Relaxed structures: SrMn2As2

In SrMn2As2, every Mn atom was replaced by V or Cd. Each began in the structure of SrMn2As2, and the atoms and the lattice relaxed within its symmetry.

SrMn2As2 (P-3m1), spin-polarized, relaxed in PBEsol (VASP):
{"group": "P-3m1", "cell": {"a": 4.122, "c": 7.184}, "sites": [["As", "2d", "1/3", "2/3", 0.2779], ["Mn", "2d", "1/3", "2/3", 0.6098], ["Sr", "1a", 0, 0, 0]]}

SrV2As2 (P-3m1), held on the lattice of SrMn2As2, spin-polarized, relaxed in PBEsol (VASP):
{"group": "P-3m1", "cell": {"a": 4.122, "c": 7.185}, "sites": [["As", "2d", "1/3", "2/3", 0.2702], ["Sr", "1a", 0, 0, 0], ["V", "2d", "1/3", "2/3", 0.6084]]}
